Relaxed structures: SnSSe

One point defect at a time was put into SnSSe: Se vacancy (site 1 of 2); Se interstitial; H interstitial. The perfect cell has 24 atoms. Its lattice was held, and the atoms relaxed.

SnSSe (R3m), relaxed in LDA (CP2K):
{"group": "R3m", "cell": {"a": 7.42, "c": 18.114}, "sites": [["S", "3a", 0, 0, 0.1279], ["S", "9b", 0.0111, 0.5055, 0.1247], ["Se", "3a", 0, 0, 0.6286], ["Se", "9b", 0.0109, 0.5054, 0.6248], ["Sn", "3a", 0, 0, 0.3752], ["Sn", "9b", 0.1677, 0.3354, 0.2066]]}

A neutral Se vacancy (site 1 of 2) in SnSSe (R3m), 24-atom cell, relaxed in r2SCAN (our DFT code):
23
Lattice="-7.567 0 0 -3.7835 -6.5532 0 3.7835 -2.1844 12.3213" pbc="T T T"
Sn -3.787 -2.377 0.762
S -7.57 -6.781 2.254
S -5.583 -3.346 2.337
S -1.991 -3.346 2.337
S -3.787 -6.634 2.385
Sn -3.787 -4.426 3.825
Sn -5.668 -1.171 3.787
Sn -1.905 -1.171 3.787
Se -5.708 -5.499 5.354
Se -1.866 -5.499 5.354
Se -3.787 -2.219 5.403
Se -0.003 -2.249 5.384
Sn -3.787 -6.562 6.938
S -3.787 -4.393 8.445
S -5.633 -7.4 8.5
S -1.941 -7.4 8.5
S -0.003 -3.929 8.565
Sn -5.825 -5.264 9.751
Sn -1.749 -5.264 9.751
Sn -0.003 -1.884 10.401
Se -0.003 -6.644 11.373
Se -2.077 -3.554 11.658
Se 2.07 -3.554 11.658

A neutral Se vacancy (site 1 of 2) in SnSSe (R3m), 24-atom cell, relaxed in PBEsol (our DFT code):
23
Lattice="-7.5004 0 0 -3.7502 -6.4956 0 3.7502 -2.1652 12.208" pbc="T T T"
Sn -3.754 -2.347 0.75
S -7.504 -6.697 2.224
S -3.754 -6.575 2.337
S -5.553 -3.327 2.305
S -1.954 -3.327 2.305
Sn -3.754 -4.389 3.796
Sn -5.617 -1.167 3.752
Sn -1.89 -1.167 3.752
Se -5.685 -5.451 5.319
Se -1.822 -5.451 5.319
Se -0.003 -2.276 5.339
Se -3.754 -2.203 5.391
Sn -3.754 -6.529 6.87
S -3.754 -4.337 8.33
S -5.602 -7.358 8.427
S -1.905 -7.358 8.427
S -0.003 -3.863 8.468
Sn -5.766 -5.208 9.661
Sn -1.741 -5.208 9.661
Sn -0.003 -1.854 10.315
Se -0.003 -6.603 11.266
Se -2.096 -3.496 11.565
Se 2.089 -3.496 11.565

A neutral Se vacancy (site 1 of 2) in SnSSe (R3m), 24-atom cell, relaxed in LDA (CP2K):
23
Lattice="-7.4203 0 0 -3.7101 -6.4261 0 3.7101 -2.142 12.0757" pbc="T T T"
Sn -3.713 -2.316 0.745
S -7.424 -6.606 2.202
S -3.713 -6.505 2.297
S -5.505 -3.298 2.275
S -1.922 -3.298 2.275
Sn -5.558 -1.156 3.716
Sn -1.869 -1.156 3.716
Sn -3.713 -4.342 3.758
Se -5.628 -5.391 5.267
Se -1.799 -5.391 5.267
Se -0.003 -2.269 5.285
Se -3.713 -2.182 5.347
Sn -3.713 -6.471 6.793
S -3.713 -4.277 8.233
S -5.559 -7.289 8.326
S -1.868 -7.289 8.326
S -0.003 -3.831 8.368
Sn -5.698 -5.155 9.56
Sn -1.729 -5.155 9.56
Sn -0.003 -1.833 10.202
Se -0.003 -6.536 11.154
Se -2.075 -3.437 11.439
Se 2.069 -3.437 11.439

A neutral Se interstitial in SnSSe (R3m), 24-atom cell, relaxed in r2SCAN (our DFT code):
{"group": "R3m", "cell": {"a": 7.567, "c": 36.964}, "sites": [["S", "3a", 0, 0, 0.4349], ["S", "3a", 0, 0, 0.9356], ["S", "9b", 0.0091, 0.5045, 0.9379], ["S", "9b", 0.0112, 0.5056, 0.4361], ["Se", "3a", 0, 0, 0.1875], ["Se", "3a", 0, 0, 0.5645], ["Se", "3a", 0, 0, 0.6864], ["Se", "9b", 0.0092, 0.5046, 0.1879], ["Se", "9b", 0.0112, 0.5056, 0.6885], ["Sn", "3a", 0, 0, 0.3153], ["Sn", "3a", 0, 0, 0.8083], ["Sn", "9b", 0.1673, 0.3346, 0.3963], ["Sn", "9b", 0.1677, 0.3353, 0.8976]]}

A neutral Se interstitial in SnSSe (R3m), 24-atom cell, relaxed in PBEsol (our DFT code):
{"group": "R3m", "cell": {"a": 7.5, "c": 36.624}, "sites": [["S", "3a", 0, 0, 0.0637], ["S", "3a", 0, 0, 0.5645], ["S", "9b", 0.169, 0.3381, 0.3951], ["S", "9b", 0.1701, 0.3403, 0.8969], ["Se", "3a", 0, 0, 0.3145], ["Se", "3a", 0, 0, 0.4346], ["Se", "3a", 0, 0, 0.8133], ["Se", "9b", 0.1736, 0.3472, 0.1459], ["Se", "9b", 0.1754, 0.3509, 0.645], ["Sn", "3a", 0, 0, 0.1915], ["Sn", "3a", 0, 0, 0.6844], ["Sn", "9b", 0.0014, 0.5007, 0.937], ["Sn", "9b", 0.0016, 0.5008, 0.436]]}

A neutral Se interstitial in SnSSe (R3m), 24-atom cell, relaxed in LDA (CP2K):
{"group": "R3m", "cell": {"a": 7.42, "c": 36.227}, "sites": [["S", "3a", 0, 0, 0.436], ["S", "3a", 0, 0, 0.9367], ["S", "9b", 0.0044, 0.5022, 0.9384], ["S", "9b", 0.0045, 0.5023, 0.4366], ["Se", "3a", 0, 0, 0.1863], ["Se", "3a", 0, 0, 0.5657], ["Se", "3a", 0, 0, 0.6853], ["Se", "9b", 0.0134, 0.5067, 0.1871], ["Se", "9b", 0.0186, 0.5093, 0.6882], ["Sn", "3a", 0, 0, 0.316], ["Sn", "3a", 0, 0, 0.8083], ["Sn", "9b", 0.1673, 0.3346, 0.8971], ["Sn", "9b", 0.1674, 0.3348, 0.3963]]}

A neutral H interstitial in SnSSe (R3m), 24-atom cell, relaxed in r2SCAN (our DFT code):
25
Lattice="-7.567 0 0 -3.7835 -6.5532 0 3.7835 -2.1844 12.3213" pbc="T T T"
Sn -3.993 -2.072 0.63
S -7.476 -6.742 2.375
S -5.473 -3.274 2.375
S -1.875 -3.295 2.369
S -3.696 -6.612 2.458
H -8.287 -3.962 2.604
Sn -3.725 -4.45 3.917
Sn -5.587 -1.151 3.914
Sn -1.799 -1.115 3.917
Se -5.708 -5.451 5.418
Se -1.786 -5.485 5.458
Se 0.066 -2.276 5.458
Se -3.689 -2.247 5.475
Sn -3.777 -6.566 6.994
S -5.623 -7.584 8.49
S -1.98 -7.603 8.515
S -3.817 -4.458 8.49
S -0.042 -4.353 8.574
Sn -5.705 -5.452 9.989
Sn -1.951 -5.459 9.967
Sn -0.039 -2.147 9.967
Se -2.074 -3.18 11.495
Se -0.058 -6.566 11.563
Se -3.826 -6.537 11.594
Se 1.867 -3.233 11.563

A neutral H interstitial in SnSSe (R3m), 24-atom cell, relaxed in PBEsol (our DFT code):
25
Lattice="-7.5004 0 0 -3.7502 -6.4956 0 3.7502 -2.1652 12.208" pbc="T T T"
Sn -3.97 -2.047 0.619
S -1.848 -3.272 2.316
S -7.408 -6.663 2.351
S -3.65 -6.562 2.414
S -5.441 -3.257 2.351
H -8.18 -3.947 2.576
Sn -3.679 -4.413 3.878
Sn -5.529 -1.147 3.893
Sn -1.775 -1.116 3.878
Se -5.687 -5.386 5.365
Se -1.737 -5.422 5.427
Se 0.07 -2.293 5.427
Se -3.642 -2.236 5.463
Sn -3.752 -6.503 6.921
S -5.602 -7.524 8.398
S -1.949 -7.544 8.424
S -3.792 -4.39 8.398
S -0.047 -4.312 8.468
Sn -5.659 -5.402 9.898
Sn -1.941 -5.407 9.874
Sn -0.045 -2.123 9.874
Se -2.097 -3.128 11.392
Se -3.795 -6.478 11.519
Se -0.063 -6.533 11.471
Se 1.869 -3.187 11.471

A neutral H interstitial in SnSSe (R3m), 24-atom cell, relaxed in LDA (CP2K):
25
Lattice="-7.4203 0 0 -3.7101 -6.4261 0 3.7101 -2.142 12.0757" pbc="T T T"
Sn -3.935 -2.021 0.618
S -7.334 -6.573 2.325
S -1.804 -3.251 2.279
S -5.402 -3.227 2.325
S -3.607 -6.494 2.369
H -8.056 -3.926 2.547
Sn -3.632 -4.365 3.829
Sn -1.753 -1.11 3.829
Sn -5.471 -1.134 3.862
Se -5.627 -5.328 5.299
Se -1.713 -5.36 5.375
Se 0.068 -2.275 5.375
Se -3.599 -2.215 5.409
Sn -3.716 -6.431 6.846
S -1.921 -7.468 8.33
S -5.558 -7.448 8.304
S -3.757 -4.327 8.304
S -0.05 -4.263 8.362
Sn -5.604 -5.341 9.796
Sn -1.924 -5.347 9.77
Sn -0.049 -2.099 9.77
Se -2.082 -3.09 11.276
Se -0.067 -6.467 11.353
Se -3.759 -6.406 11.403
Se 1.849 -3.147 11.353
